Mg4HgSe2Te3 (Imm2)

This crystal was modelled from Cd4ZnSe2Te3 (Imm2; itself made from CdTe by substitution) by replacing Zn by Mn, then replacing Cd by Mg, then replacing Mn by Hg.

The geometry is from HSE06 (our DFT code, 420 eV cutoff) under symmetry constraints. Single-point runs followed with PBEsol+SOC (VASP). Values from r2SCAN (our DFT code) and the machine-learned potential MACE-MPA-0 follow a separate relaxation.

Computing times, on virtual CPUs of a shared AMD EPYC server
Method | k-points | One run
HSE06 (our DFT code) | 4×4×4 | 1.6 min on 4 CPUs
r2SCAN (our DFT code) | 6×6×6 | 2.9 min on 1 CPU
PBEsol+SOC (VASP) | 6×6×6 | not given
r2SCAN+rVV10 (our DFT code) | 6×6×6 | 1.7 min on 1 CPU
TASK (VASP) | 6×6×6 | not given
HSEsol (our DFT code) | 4×4×4 | 94 s on 4 CPUs
MACE-MPA-0 | n/a | under 1 s on 1 CPU
One run is the wall time to compute the 10-atom cell from scratch, at fixed geometry with those k-points, plus any analysis of its bands, orbitals and charges, which differs between methods. Semilocal runs correct the energies, forces and stresses of HSE06 (our DFT code) and HSEsol (our DFT code) for a coarse k-mesh, and a single run's time leaves them out.

The HSE06 k-mesh is coarse, which can put its gap about 0.05 eV off.

data_Mg4HgSe2Te3
_symmetry_space_group_name_H-M 'Imm2'
_symmetry_Int_Tables_number 44
_cell_length_a 4.472
_cell_length_b 4.473
_cell_length_c 30.902
_cell_angle_alpha 90
_cell_angle_beta 90
_cell_angle_gamma 90
loop_
_atom_site_label
_atom_site_fract_x
_atom_site_fract_y
_atom_site_fract_z
Hg1 0 0 0.196
Se1 0.5 0 0.0433
Se2 0.5 0 0.4561
Mg1 0 0 0.9997
Mg2 0 0 0.412
Mg3 0 0 0.8049
Mg4 0 0 0.5874
Te1 0 0.5 0.3585
Te2 0.5 0 0.2516
Te3 0 0.5 0.1405

Hg has 4 Te at 2.82 Å.

At 0 K, HSE06 finds no imaginary vibration at the zone centre.

Property | Method and value
Band gap (eV) | HSE06 gives 1.96, r2SCAN gives 1.63, PBEsol+SOC gives 0.86
Formation energy (eV/atom) | HSE06 gives −1.016, r2SCAN gives −1.026, MACE-MPA-0 gives −0.876
Volume per atom (Å³) | HSE06 gives 30.91, r2SCAN gives 30.90, MACE-MPA-0 gives 31.90
Bulk modulus (GPa) | MACE-MPA-0 gives 39
Harmonic-mean electron mass (m_e) | r2SCAN gives 0.181
Harmonic-mean hole mass (m_e) | r2SCAN gives 0.48
Shear modulus (GPa) | MACE-MPA-0 gives 15

In HSE06 the gap is direct. TASK in the program VASP disagrees on the harmonic-mean electron mass, giving 0.311 m_e.